Relaxed structures: Pd2AgSe4

One point defect at a time was put into Pd2AgSe4: Se vacancy; Ag-on-Se antisite; Ag-on-Pd antisite. The perfect cell has 56 atoms. Its lattice was held, and the atoms relaxed.

Pd2AgSe4 (Fd-3m), relaxed in r2SCAN:
{"group": "Fd-3m", "origin": 2, "cell": {"a": 10.754}, "sites": [["Ag", "8b", 0.125, 0.125, 0.625], ["Pd", "16c", 0, 0, 0], ["Se", "32e", 0.0145, 0.0145, 0.2355]]}

Pd2AgSe4 (Fd-3m), relaxed in PBEsol:
{"group": "Fd-3m", "origin": 2, "cell": {"a": 10.647}, "sites": [["Ag", "8b", 0.125, 0.125, 0.625], ["Pd", "16c", 0, 0, 0], ["Se", "32e", 0.0145, 0.0145, 0.2355]]}

A neutral Se vacancy in Pd2AgSe4 (Fd-3m), 56-atom cell, relaxed in r2SCAN:
{"group": "R3m", "cell": {"a": 15.208, "c": 18.626}, "sites": [["Ag", "3a", 0, 0, 0.4961], ["Ag", "3a", 0, 0, 0.8587], ["Ag", "9b", 0.0018, 0.5009, 0.5028], ["Ag", "9b", 0.0042, 0.5021, 0.7464], ["Pd", "3a", 0, 0, 0.1168], ["Pd", "9b", 0.0013, 0.5006, 0.1227], ["Pd", "9b", 0.0832, 0.1664, 0.288], ["Pd", "9b", 0.1672, 0.0836, 0.9525], ["Pd", "18c", 0.0862, 0.4187, 0.292], ["Se", "3a", 0, 0, 0.3568], ["Se", "9b", 0.0129, 0.5065, 0.3644], ["Se", "9b", 0.0721, 0.1443, 0.0259], ["Se", "9b", 0.0927, 0.1853, 0.5454], ["Se", "9b", 0.1462, 0.0731, 0.2083], ["Se", "9b", 0.1672, 0.3344, 0.2208], ["Se", "9b", 0.1826, 0.0913, 0.7056], ["Se", "18c", 0.0195, 0.2592, 0.3677], ["Se", "18c", 0.0925, 0.4039, 0.5459]]}

A neutral Se vacancy in Pd2AgSe4 (Fd-3m), 56-atom cell, relaxed in PBEsol:
{"group": "R3m", "cell": {"a": 15.057, "c": 18.441}, "sites": [["Ag", "3a", 0, 0, 0.4972], ["Ag", "3a", 0, 0, 0.8606], ["Ag", "9b", 0.0002, 0.5001, 0.5007], ["Ag", "9b", 0.0031, 0.5016, 0.7471], ["Pd", "3a", 0, 0, 0.1189], ["Pd", "9b", 0.0005, 0.5002, 0.1222], ["Pd", "9b", 0.0833, 0.1666, 0.2887], ["Pd", "9b", 0.1664, 0.0832, 0.9538], ["Pd", "18c", 0.0848, 0.4178, 0.2914], ["Se", "3a", 0, 0, 0.3577], ["Se", "9b", 0.0062, 0.5031, 0.362], ["Se", "9b", 0.0724, 0.1448, 0.0285], ["Se", "9b", 0.0931, 0.1863, 0.545], ["Se", "9b", 0.1461, 0.0731, 0.2094], ["Se", "9b", 0.1672, 0.3344, 0.2213], ["Se", "9b", 0.1824, 0.0912, 0.7047], ["Se", "18c", 0.0193, 0.2593, 0.3679], ["Se", "18c", 0.0932, 0.4058, 0.545]]}

A neutral Ag-on-Se antisite in Pd2AgSe4 (Fd-3m), 56-atom cell, relaxed in r2SCAN:
{"group": "R3m", "cell": {"a": 15.208, "c": 18.626}, "sites": [["Ag", "3a", 0, 0, 0.5009], ["Ag", "3a", 0, 0, 0.7226], ["Ag", "3a", 0, 0, 0.8716], ["Ag", "9b", 0.0007, 0.5004, 0.5054], ["Ag", "9b", 0.0043, 0.5021, 0.7493], ["Pd", "3a", 0, 0, 0.1207], ["Pd", "9b", 0.0027, 0.5013, 0.1265], ["Pd", "9b", 0.0829, 0.1657, 0.2913], ["Pd", "9b", 0.1691, 0.0845, 0.9579], ["Pd", "18c", 0.0833, 0.4163, 0.2934], ["Se", "3a", 0, 0, 0.3608], ["Se", "9b", 0.0011, 0.5005, 0.8896], ["Se", "9b", 0.0126, 0.5063, 0.3667], ["Se", "9b", 0.0723, 0.1446, 0.0303], ["Se", "9b", 0.0926, 0.1852, 0.549], ["Se", "9b", 0.146, 0.073, 0.2116], ["Se", "9b", 0.1897, 0.0948, 0.7047], ["Se", "18c", 0.0183, 0.2578, 0.3709], ["Se", "18c", 0.0937, 0.406, 0.5483]]}

A neutral Ag-on-Se antisite in Pd2AgSe4 (Fd-3m), 56-atom cell, relaxed in PBEsol:
{"group": "R3m", "cell": {"a": 15.057, "c": 18.441}, "sites": [["Ag", "3a", 0, 0, 0.503], ["Ag", "3a", 0, 0, 0.7224], ["Ag", "3a", 0, 0, 0.8711], ["Ag", "9b", 0.0034, 0.5017, 0.75], ["Ag", "9b", 0.1672, 0.3343, 0.8365], ["Pd", "3a", 0, 0, 0.1229], ["Pd", "9b", 0.0012, 0.5006, 0.1261], ["Pd", "9b", 0.0829, 0.1659, 0.2924], ["Pd", "9b", 0.1674, 0.0837, 0.9589], ["Pd", "18c", 0.0003, 0.2516, 0.6261], ["Se", "3a", 0, 0, 0.3624], ["Se", "9b", 0.0013, 0.5007, 0.8901], ["Se", "9b", 0.0062, 0.5031, 0.3643], ["Se", "9b", 0.0724, 0.1449, 0.0329], ["Se", "9b", 0.0933, 0.1866, 0.5487], ["Se", "9b", 0.1461, 0.073, 0.2131], ["Se", "9b", 0.1895, 0.0947, 0.7033], ["Se", "18c", 0.0183, 0.2583, 0.3713], ["Se", "18c", 0.0949, 0.4085, 0.5475]]}

A neutral Ag-on-Pd antisite in Pd2AgSe4 (Fd-3m), 56-atom cell, relaxed in r2SCAN:
{"group": "R-3m", "cell": {"a": 15.208, "c": 18.626}, "sites": [["Ag", "3a", 0, 0, 0], ["Ag", "6c", 0, 0, 0.3764], ["Ag", "18h", 0.0006, 0.5003, 0.6245], ["Pd", "9e", 0, 0.5, 0], ["Pd", "18g", 0, 0.25, 0.5], ["Pd", "18h", 0.0839, 0.1678, 0.1696], ["Se", "6c", 0, 0, 0.2374], ["Se", "18h", 0.0004, 0.5002, 0.7647], ["Se", "18h", 0.0763, 0.1527, 0.9046], ["Se", "18h", 0.0932, 0.1864, 0.4216], ["Se", "36i", 0.0193, 0.2606, 0.246]]}

A neutral Ag-on-Pd antisite in Pd2AgSe4 (Fd-3m), 56-atom cell, relaxed in PBEsol:
{"group": "R-3m", "cell": {"a": 15.057, "c": 18.441}, "sites": [["Ag", "3a", 0, 0, 0], ["Ag", "6c", 0, 0, 0.376], ["Ag", "18h", 0.0001, 0.5001, 0.6245], ["Pd", "9e", 0, 0.5, 0], ["Pd", "18g", 0, 0.2499, 0.5], ["Pd", "18h", 0.0839, 0.1678, 0.169], ["Se", "6c", 0, 0, 0.2368], ["Se", "18h", 0.0001, 0.5001, 0.7646], ["Se", "18h", 0.0761, 0.1522, 0.9059], ["Se", "18h", 0.0931, 0.1863, 0.4215], ["Se", "36i", 0.0194, 0.2605, 0.2457]]}
